Crystal record: Co3BN3 (P4/mmm)

This crystal was modelled from Zn3BN3 (P4/mmm; itself made from Ca3BN3 by substitution) by replacing Zn by Co.

Method
We optimised the atoms and lattice with plane-wave PBEsol in VASP, keeping the symmetry. We then ran r2SCAN (our DFT code) on the result. For comparison we relaxed it with the machine-learned potential SevenNet-0 and rVV10 (our DFT code).

Computing times, on virtual CPUs of a shared Intel Xeon (Granite Rapids) server
Method | k-points | One run
PBEsol (VASP) | 12×12×5 | not given
rVV10 (our DFT code) | 12×12×5 | 2 min on 1 CPU
r2SCAN (our DFT code) | 12×12×5 | 2.5 min on 1 CPU
SevenNet-0 | n/a | under 1 s on 1 CPU
One run is the wall time to compute the 7-atom cell from scratch, at fixed geometry with those k-points, plus any analysis of its bands, orbitals and charges, which differs between methods.

A machine-learned potential finds that this structure, once disturbed, distorts and gains at least 210 meV per atom. The density of states is a broadened average over interpolated bands, and can be 20% or more from the value at the Fermi level itself. Bulk Co3BN3 was computed with parallel spins. At its relaxed geometry under PBEsol, the lower of two antiparallel starts ends about 25 meV per magnetic atom lower, so the moment, gap and stability given are not the ground state's.

Properties
Formation energy (eV/atom): PBEsol gives 0.171, SevenNet-0 gives 0.200
Spin moment per atom (μB): PBEsol gives 0.20, r2SCAN gives 0.93, rVV10 gives 0.38
Volume per atom (Å³): PBEsol gives 8.35, SevenNet-0 gives 9.37
Density of states at E_F (states/eV per atom): PBEsol gives 0.72, r2SCAN gives 0.64, rVV10 gives 0.74

It has no band gap in PBEsol, and the states at the Fermi level are mainly Co d. In our DFT code, PBEsol gives a formation energy of 0.217 eV/atom.

Stability
At 0 K, SevenNet-0 finds it unstable, with imaginary vibration at the zone centre (down to 284i cm⁻¹). In PBEsol it is unstable against its elements.

Structure
The crystal is tetragonal, P4/mmm (No. 123), with a = 2.695 Å, c = 8.042 Å. Its sites are B 1b (0, 0, 1/2); N 2g (0, 0, 0.330), 1c (1/2, 1/2, 0); Co 1a (0, 0, 0), 2h (1/2, 1/2, 0.237).